Trigonal Ca2AuZn3 from first principles

Ca2AuZn3 was modelled from Ca2RhZn3 (R-3m) by replacing Rh by Au.

The geometry is from r2SCAN (our DFT code, 500 eV cutoff) under symmetry constraints. Values from the hybrid HSE06 (our DFT code) follow a separate relaxation.

Computing times, on virtual CPUs of a shared AMD EPYC server
Method | k-points | One run
r2SCAN (our DFT code) | 9×9×9 | 45 s on 1 CPU
TPSS (VASP) | 9×9×9 | not given
HSE06 (our DFT code) | 7×7×7 | 41 s on 6 CPUs
One run is the wall time to compute the 6-atom cell from scratch, at fixed geometry with those k-points, plus any analysis of its bands, orbitals and charges, which differs between methods.

The plasma energy is the unscreened one, from the bands' slopes on the Fermi surface, which was sampled on a fine grid of its own, and not on the k-mesh. It is not the plasmon's energy, which is shifted by transitions between bands. Among metals that have been measured, Drude fits to optical data mostly come within 10% of such values for simple and noble metals. They are up to about 40% lower for transition metals and their compounds, and lower still for strongly correlated ones. The mean over directions is a root mean square. Spin-orbit coupling can matter with Au: in tests on metals with 5d elements, it lowered the plasma energy by 5% typically and 17% at most. The resistivity is only the part that phonons cause in a perfect, ordered crystal, by the Boltzmann equation with harmonic phonons and no thermal expansion. In tests, half of 74 compounds measured 1.1 to 2 times r2SCAN's value, or 1.2 to 2.1 times PBEsol's, in part from their defects. A quarter measured more, carbides often several times as much, and a few about a third less than was computed. Spin-orbit coupling is left out, and can matter with Au: in tests with Ta, W, Re, Ir and Pt, leaving it out put the resistivity 4 to 36% low. The mean over directions is the inverse of the mean conductivity, and is near a polycrystal's value. HSE06 tends to make a metal's bands too wide and its moments too large, so a GGA is often nearer to measurement.

Formation energy (eV/atom): r2SCAN gives −0.430, HSE06 gives −0.373
Volume per atom (Å³): r2SCAN gives 19.75, HSE06 gives 20.66
Resistivity from phonons at 300 K (mean over directions), in μΩ cm: r2SCAN gives 15.4
Drude plasma energy (mean over directions), in eV: r2SCAN gives 6.05

It has no band gap in r2SCAN, and the states at the Fermi level are mainly Zn p and Ca d. It has none in HSE06 either.

At 0 K, r2SCAN finds no imaginary vibration in a supercell of 48 atoms.

Trigonal, R-3m (No. 166, hexagonal axes), with a = 5.448 Å, c = 13.826 Å
Ca 6c (0, 0, 0.3751)
Zn 9d (0, 1/2, 1/2)
Au 3a (0, 0, 0)